Relaxed structures: YTi2Ir2

The outermost plane of Ir on both faces of a (100) film of YTi2Ir2 was replaced by Co, Rh or Pt. The film has 20 atoms in its cell. They relaxed, at the in-plane lattice that an earlier step gave it.

A (100) film of YTi2Ir2, about 8 Å thick (on the ordered crystal's own axes), relaxed in PBEsol:
20
Lattice="10.6558 0 0 0 4.1958 0 0 0 19.2946" pbc="T T F"
Ti 2.605 0 6.489
Ti 8.051 0 6.489
Ir 1.263 2.098 6.645
Ir 9.393 2.098 6.645
Y 5.328 2.098 6.913
Ir 4.017 0 8.486
Ir 6.639 0 8.486
Y 0 0 8.554
Ti 2.595 2.098 8.592
Ti 8.061 2.098 8.592
Ti 2.733 0 10.702
Ti 7.923 0 10.702
Y 5.328 2.098 10.741
Ir 1.311 2.098 10.808
Ir 9.345 2.098 10.808
Y 0 0 12.381
Ir 4.065 0 12.649
Ir 6.591 0 12.649
Ti 2.723 2.098 12.805
Ti 7.933 2.098 12.805

A (100) film of YTi2Ir2, about 8 Å thick (on the ordered crystal's own axes), relaxed in r2SCAN:
20
Lattice="10.6558 0 0 0 4.1958 0 0 0 19.2946" pbc="T T F"
Ti 2.61 0 6.445
Ti 8.046 0 6.445
Ir 1.266 2.098 6.604
Ir 9.39 2.098 6.604
Y 5.328 2.098 6.862
Y 0 0 8.545
Ir 4.015 0 8.47
Ir 6.641 0 8.47
Ti 2.587 2.098 8.577
Ti 8.069 2.098 8.577
Ti 2.741 0 10.718
Ti 7.915 0 10.718
Y 5.328 2.098 10.75
Ir 1.313 2.098 10.825
Ir 9.343 2.098 10.825
Y 0 0 12.433
Ir 4.062 0 12.69
Ir 6.594 0 12.69
Ti 2.718 2.098 12.85
Ti 7.938 2.098 12.85

A (100) film of YTi2Ir2, about 8 Å thick (on the ordered crystal's own axes), with Co for the outermost Ir, relaxed in PBEsol:
20
Lattice="10.6558 0 0 0 4.1958 0 0 0 19.3161" pbc="T T F"
Ti 2.324 0 6.599
Ti 8.331 0 6.599
Y 5.328 2.098 6.886
Co 1.113 2.098 6.963
Co 9.543 2.098 6.963
Ir 3.986 0 8.372
Ir 6.669 0 8.372
Ti 2.548 2.098 8.599
Ti 8.108 2.098 8.599
Y 0 0 8.786
Y 5.328 2.098 10.53
Ti 2.78 0 10.717
Ti 7.876 0 10.717
Ir 1.342 2.098 10.944
Ir 9.314 2.098 10.944
Y 0 0 12.43
Co 4.215 0 12.353
Co 6.44 0 12.353
Ti 3.004 2.098 12.717
Ti 7.652 2.098 12.717

A (100) film of YTi2Ir2, about 8 Å thick (on the ordered crystal's own axes), with Co for the outermost Ir, relaxed in r2SCAN:
20
Lattice="10.6558 0 0 0 4.1958 0 0 0 19.3161" pbc="T T F"
Ti 2.313 0 6.548
Ti 8.342 0 6.548
Y 5.328 2.098 6.84
Co 1.101 2.098 6.927
Co 9.555 2.098 6.927
Ir 3.979 0 8.347
Ir 6.677 0 8.347
Ti 2.534 2.098 8.574
Ti 8.122 2.098 8.574
Y 0 0 8.776
Y 5.328 2.098 10.54
Ti 2.794 0 10.743
Ti 7.862 0 10.743
Ir 1.349 2.098 10.97
Ir 9.307 2.098 10.97
Co 4.227 0 12.389
Co 6.428 0 12.389
Y 0 0 12.476
Ti 3.015 2.098 12.768
Ti 7.641 2.098 12.768

A (100) film of YTi2Ir2, about 8 Å thick (on the ordered crystal's own axes), with Rh for the outermost Ir, spin-polarized, relaxed in PBEsol:
20
Lattice="10.6558 0 0 0 4.1958 0 0 0 19.3161" pbc="T T F"
Ti 2.604 0 6.511
Ti 8.052 0 6.511
Rh 1.274 2.098 6.664
Rh 9.382 2.098 6.664
Y 5.328 2.098 6.905
Ir 4.007 0 8.496
Ir 6.649 0 8.496
Y 0 0 8.617
Ti 2.59 2.098 8.602
Ti 8.065 2.098 8.602
Ti 2.738 0 10.714
Ti 7.918 0 10.714
Y 5.328 2.098 10.699
Ir 1.321 2.098 10.82
Ir 9.335 2.098 10.82
Y 0 0 12.411
Rh 4.054 0 12.652
Rh 6.602 0 12.652
Ti 2.724 2.098 12.805
Ti 7.932 2.098 12.805

A (100) film of YTi2Ir2, about 8 Å thick (on the ordered crystal's own axes), with Rh for the outermost Ir, spin-polarized, relaxed in r2SCAN (doubtful):
20
Lattice="10.6558 0 0 0 4.1958 0 0 0 19.3161" pbc="T T F"
Ti 2.601 0 6.471
Ti 8.055 0 6.471
Rh 1.277 2.098 6.622
Rh 9.379 2.098 6.622
Y 5.328 2.098 6.801
Ir 4.022 0 8.497
Ir 6.633 0 8.497
Y 0 0 8.598
Ti 2.598 2.098 8.589
Ti 8.057 2.098 8.589
Ti 2.729 0 10.727
Ti 7.926 0 10.727
Y 5.328 2.098 10.718
Ir 1.306 2.098 10.819
Ir 9.35 2.098 10.819
Y 0 0 12.515
Rh 4.051 0 12.694
Rh 6.605 0 12.694
Ti 2.727 2.098 12.845
Ti 7.929 2.098 12.845

A (100) film of YTi2Ir2, about 8 Å thick (on the ordered crystal's own axes), with Pt for the outermost Ir, spin-polarized, relaxed in PBEsol:
20
Lattice="10.6558 0 0 0 4.1958 0 0 0 19.3161" pbc="T T F"
Ti 2.658 0 6.457
Ti 7.998 0 6.457
Pt 1.285 2.098 6.588
Pt 9.371 2.098 6.588
Y 5.328 2.098 6.916
Ir 3.985 0 8.507
Ir 6.671 0 8.507
Y 0 0 8.602
Ti 2.615 2.098 8.619
Ti 8.04 2.098 8.619
Ti 2.713 0 10.697
Ti 7.943 0 10.697
Y 5.328 2.098 10.714
Ir 1.343 2.098 10.809
Ir 9.313 2.098 10.809
Y 0 0 12.4
Pt 4.043 0 12.728
Pt 6.613 0 12.728
Ti 2.67 2.098 12.859
Ti 7.986 2.098 12.859

A (100) film of YTi2Ir2, about 8 Å thick (on the ordered crystal's own axes), with Pt for the outermost Ir, spin-polarized, relaxed in r2SCAN (doubtful):
20
Lattice="10.6558 0 0 0 4.1958 0 0 0 19.3161" pbc="T T F"
Ti 2.653 0 6.42
Ti 8.002 0 6.42
Pt 1.283 2.098 6.549
Pt 9.372 2.098 6.549
Y 5.328 2.098 6.799
Ir 4 0 8.507
Ir 6.656 0 8.507
Y 0 0 8.627
Ti 2.621 2.098 8.604
Ti 8.035 2.098 8.604
Ti 2.707 0 10.712
Ti 7.949 0 10.712
Y 5.328 2.098 10.689
Ir 1.328 2.098 10.809
Ir 9.328 2.098 10.809
Y 0 0 12.517
Pt 4.044 0 12.767
Pt 6.611 0 12.767
Ti 2.675 2.098 12.896
Ti 7.981 2.098 12.896
